Relaxed structures: ZrAl3

Films of ZrAl3 with (111) faces were cut to different thicknesses. Each has the bulk's composition, and bare surfaces. The in-plane lattice was held at the bulk's, and all atoms relaxed.

ZrAl3 (Pm-3m), relaxed in PBEsol:
{"group": "Pm-3m", "cell": {"a": 4.071}, "sites": [["Al", "3c", 0, 0.5, 0.5], ["Zr", "1a", 0, 0, 0]]}

The (111) surface of ZrAl3 (Pm-3m), 4.7 Å film, relaxed in PBEsol:
8
Lattice="5.757 0 0 -2.8785 4.9857 0 0 0 15.3516" pbc="T T F"
Al 0 1.56 6.305
Al -1.527 4.205 6.305
Al 1.527 4.205 6.305
Zr 2.878 1.662 6.842
Zr 0 3.324 8.51
Al 1.351 0.78 9.046
Al 4.406 0.78 9.046
Al 2.878 3.425 9.046

The (111) surface of ZrAl3 (Pm-3m), 4.7 Å film, relaxed in r2SCAN:
8
Lattice="5.7771 0 0 -2.8886 5.0032 0 0 0 15.3516" pbc="T T F"
Al 0 1.563 6.298
Al -1.535 4.222 6.298
Al 1.535 4.222 6.298
Zr 2.889 1.668 6.824
Zr 0 3.335 8.527
Al 1.354 0.782 9.053
Al 4.423 0.782 9.053
Al 2.889 3.44 9.053

The (111) surface of ZrAl3 (Pm-3m), 7.1 Å film, relaxed in PBEsol:
12
Lattice="5.757 0 0 -2.8785 4.9857 0 0 0 17.7032" pbc="T T F"
Al 0 1.654 6.313
Al -1.446 4.159 6.313
Al 1.446 4.159 6.313
Zr 2.878 1.662 6.627
Al 1.439 0.831 8.852
Al 4.318 0.831 8.852
Zr 0 3.324 8.852
Al 2.878 3.324 8.852
Zr 0 0 11.076
Al 2.878 0.008 11.39
Al 1.446 2.489 11.39
Al 4.31 2.489 11.39

The (111) surface of ZrAl3 (Pm-3m), 7.1 Å film, relaxed in r2SCAN:
12
Lattice="5.7771 0 0 -2.8886 5.0032 0 0 0 17.7032" pbc="T T F"
Al 0 1.661 6.302
Al -1.45 4.173 6.302
Al 1.45 4.173 6.302
Zr 2.889 1.668 6.611
Al 1.444 0.834 8.852
Al 4.333 0.834 8.852
Zr 0 3.335 8.852
Al 2.889 3.335 8.852
Zr 0 0 11.092
Al 2.889 0.006 11.401
Al 1.45 2.498 11.401
Al 4.327 2.498 11.401

The (111) surface of ZrAl3 (Pm-3m), 9.4 Å film, relaxed in PBEsol:
16
Lattice="5.757 0 0 -2.8785 4.9857 0 0 0 20.0547" pbc="T T F"
Al 0 1.652 6.313
Al -1.448 4.16 6.313
Al 1.448 4.16 6.313
Zr 2.878 1.662 6.627
Al 1.413 0.816 8.823
Al 4.344 0.816 8.823
Al 2.878 3.355 8.823
Zr 0 3.324 8.896
Zr 0 0 11.159
Al -1.413 2.508 11.232
Al 1.413 2.508 11.232
Al 0 4.955 11.232
Zr 2.878 1.662 13.428
Al 0 1.672 13.742
Al -1.431 4.15 13.742
Al 1.431 4.15 13.742

The (111) surface of ZrAl3 (Pm-3m), 9.4 Å film, relaxed in r2SCAN:
16
Lattice="5.7771 0 0 -2.8886 5.0032 0 0 0 20.0547" pbc="T T F"
Al 0 1.656 6.305
Al -1.455 4.175 6.305
Al 1.455 4.175 6.305
Zr 2.889 1.668 6.606
Al 1.415 0.817 8.817
Al 4.362 0.817 8.817
Al 2.889 3.369 8.817
Zr 0 3.335 8.89
Zr 0 0 11.165
Al -1.415 2.518 11.238
Al 1.415 2.518 11.238
Al 0 4.97 11.238
Zr 2.889 1.668 13.449
Al 0 1.68 13.75
Al -1.434 4.163 13.75
Al 1.434 4.163 13.75

The (111) surface of ZrAl3 (Pm-3m), 11.8 Å film, relaxed in PBEsol:
20
Lattice="5.757 0 0 -2.8785 4.9857 0 0 0 22.4063" pbc="T T F"
Al 0 1.655 6.289
Al -1.445 4.158 6.289
Al 1.445 4.158 6.289
Zr 2.878 1.662 6.618
Al 1.417 0.818 8.815
Al 4.34 0.818 8.815
Al 2.878 3.349 8.815
Zr 0 3.324 8.885
Zr 0 0 11.203
Al 2.878 0 11.203
Al -1.439 2.493 11.203
Al 1.439 2.493 11.203
Zr 2.878 1.662 13.521
Al 0 1.637 13.592
Al -1.461 4.167 13.592
Al 1.461 4.167 13.592
Zr 0 3.324 15.788
Al 1.433 0.827 16.118
Al 4.324 0.827 16.118
Al 2.878 3.331 16.118

The (111) surface of ZrAl3 (Pm-3m), 11.8 Å film, relaxed in r2SCAN:
20
Lattice="5.7771 0 0 -2.8886 5.0032 0 0 0 22.4063" pbc="T T F"
Al 0 1.66 6.275
Al -1.451 4.173 6.275
Al 1.451 4.173 6.275
Zr 2.889 1.668 6.592
Al 1.423 0.822 8.807
Al 4.354 0.822 8.807
Al 2.889 3.36 8.807
Zr 0 3.335 8.872
Zr 0 0 11.203
Al 2.889 0 11.203
Al -1.444 2.502 11.203
Al 1.444 2.502 11.203
Zr 2.889 1.668 13.534
Al 0 1.643 13.599
Al -1.465 4.182 13.599
Al 1.465 4.182 13.599
Zr 0 3.335 15.815
Al 1.438 0.83 16.132
Al 4.339 0.83 16.132
Al 2.889 3.343 16.132
